Tetragonal CaTiPb2O6 from first principles

This crystal was modelled from BaTiPb2O6 (P4mm; itself made from BaTiO3 by substitution) by replacing Ba by Ca.

How was it computed?
We optimised the atoms and lattice with plane-wave r2SCAN in VASP, keeping the symmetry. We then ran the hybrid HSEsol (VASP) on the result. For comparison we relaxed it with PBEsol (VASP).

Computing times, on virtual CPUs of a shared Intel Xeon server
Method | k-points | One run
r2SCAN (VASP) | 6×6×3 | not given
r2SCAN (GPAW) | 6×6×3 | 14 min on 8 CPUs
PBEsol (VASP) | 6×6×3 | not given
HSEsol (VASP) | 4×4×2 | not given
One run is the wall time to compute the 10-atom cell from scratch, at fixed geometry with those k-points, plus any analysis of its bands, orbitals and charges, which differs between methods.

A machine-learned potential finds that this structure, once disturbed, distorts and gains at least 20 meV per atom. Spin-orbit coupling is left out of the properties listed below, though the crystal holds Pb.

Where are the atoms?
The crystal is tetragonal (P4mm). Its primitive cell in POSCAR format:
CaTiPb2O6
1.0
3.9054 0 0
0 3.9054 0
0 0 9.2445
O Ti Ca Pb
6 1 1 2
Direct
0 0 0.2154
0.5 0 0.9886
0 0.5 0.9886
0 0 0.7547
0.5 0 0.4411
0 0.5 0.4411
0 0 0.0279
0.5 0.5 0.292
0 0 0.5308
0.5 0.5 0.8197

What is known of its stability?
At 0 K, the machine-learned potential MACE-MPA-0 finds it unstable, with imaginary vibration at the zone centre (down to 48i cm⁻¹).

What does the calculation predict?
Property | r2SCAN | HSEsol | PBEsol
Band gap (eV) | 0.94 | 1.62 | 0.58
Formation energy (eV/atom) | −2.209 | n/a | −2.066
Volume per atom (Å³) | 14.10 | n/a | 13.99
Harmonic-mean electron mass (m_e) | 0.375 | n/a | 0.387

In r2SCAN the gap is indirect; the valence edge is mainly O p and Pb s; the conduction edge is mainly O p and Pb s. The machine-learned potential MACE-MPA-0 disagrees on the volume per atom, giving 15.10 Å³.